Relaxed structures: SnPb3S3Se

In SnPb3S3Se, every Sn atom was replaced by Zn or Hg. Each began in the structure of SnPb3S3Se, and the atoms and the lattice relaxed within its symmetry.

SnPb3S3Se (R3m), relaxed in HISS (our DFT code):
{"group": "R3m", "cell": {"a": 4.216, "c": 41.358}, "sites": [["Pb", "3a", 0, 0, 0.3785], ["Pb", "3a", 0, 0, 0.623], ["Pb", "3a", 0, 0, 0.8735], ["S", "3a", 0, 0, 0.2478], ["S", "3a", 0, 0, 0.498], ["S", "3a", 0, 0, 0.7529], ["Se", "3a", 0, 0, 0.0003], ["Sn", "3a", 0, 0, 0.126]]}

ZnPb3S3Se (R3m), unstable to distortion according to a learned potential, relaxed in HISS (our DFT code) (doubtful: it relaxed to a cell whose proportions differ from the given one's by over 8%):
{"group": "R3m", "cell": {"a": 4.018, "c": 44.177}, "sites": [["Pb", "3a", 0, 0, 0.126], ["Pb", "3a", 0, 0, 0.3722], ["Pb", "3a", 0, 0, 0.6132], ["S", "3a", 0, 0, 0.2468], ["S", "3a", 0, 0, 0.5159], ["S", "3a", 0, 0, 0.7594], ["Se", "3a", 0, 0, 0.0022], ["Zn", "3a", 0, 0, 0.8642]]}

HgPb3S3Se (R3m), unstable to distortion according to a learned potential, relaxed in HISS (our DFT code):
{"group": "R3m", "cell": {"a": 4.169, "c": 40.45}, "sites": [["Hg", "3a", 0, 0, 0.1254], ["Pb", "3a", 0, 0, 0.3808], ["Pb", "3a", 0, 0, 0.6225], ["Pb", "3a", 0, 0, 0.8704], ["S", "3a", 0, 0, 0.2469], ["S", "3a", 0, 0, 0.495], ["S", "3a", 0, 0, 0.7569], ["Se", "3a", 0, 0, 0.0021]]}

HgPb3S3Se (R3m), unstable to distortion according to a learned potential, relaxed in LDA (CP2K):
{"group": "R3m", "cell": {"a": 4.095, "c": 39.445}, "sites": [["Hg", "3a", 0, 0, 0.8741], ["Pb", "3a", 0, 0, 0.1289], ["Pb", "3a", 0, 0, 0.3774], ["Pb", "3a", 0, 0, 0.6193], ["S", "3a", 0, 0, 0.2437], ["S", "3a", 0, 0, 0.5049], ["S", "3a", 0, 0, 0.7532], ["Se", "3a", 0, 0, 0.9984]]}

ZnPb3S3Se (R3m), held on the lattice of SnPb3S3Se, relaxed in r2SCAN (our DFT code):
{"group": "R3m", "cell": {"a": 4.231, "c": 41.551}, "sites": [["Pb", "3a", 0, 0, 0.3867], ["Pb", "3a", 0, 0, 0.6267], ["Pb", "3a", 0, 0, 0.873], ["S", "3a", 0, 0, 0.2412], ["S", "3a", 0, 0, 0.4852], ["S", "3a", 0, 0, 0.7548], ["Se", "3a", 0, 0, 0.9986], ["Zn", "3a", 0, 0, 0.1338]]}

ZnPb3S3Se (R3m), held on the lattice of SnPb3S3Se, relaxed in PBEsol (our DFT code):
{"group": "R3m", "cell": {"a": 4.179, "c": 40.96}, "sites": [["Pb", "3a", 0, 0, 0.386], ["Pb", "3a", 0, 0, 0.6257], ["Pb", "3a", 0, 0, 0.8719], ["S", "3a", 0, 0, 0.2422], ["S", "3a", 0, 0, 0.4861], ["S", "3a", 0, 0, 0.7564], ["Se", "3a", 0, 0, 0.9998], ["Zn", "3a", 0, 0, 0.1319]]}

ZnPb3S3Se (R3m), held on the lattice of SnPb3S3Se, relaxed in HISS (our DFT code):
{"group": "R3m", "cell": {"a": 4.212, "c": 41.655}, "sites": [["Pb", "3a", 0, 0, 0.1263], ["Pb", "3a", 0, 0, 0.3727], ["Pb", "3a", 0, 0, 0.6132], ["S", "3a", 0, 0, 0.2465], ["S", "3a", 0, 0, 0.5151], ["S", "3a", 0, 0, 0.7593], ["Se", "3a", 0, 0, 0.0019], ["Zn", "3a", 0, 0, 0.8651]]}
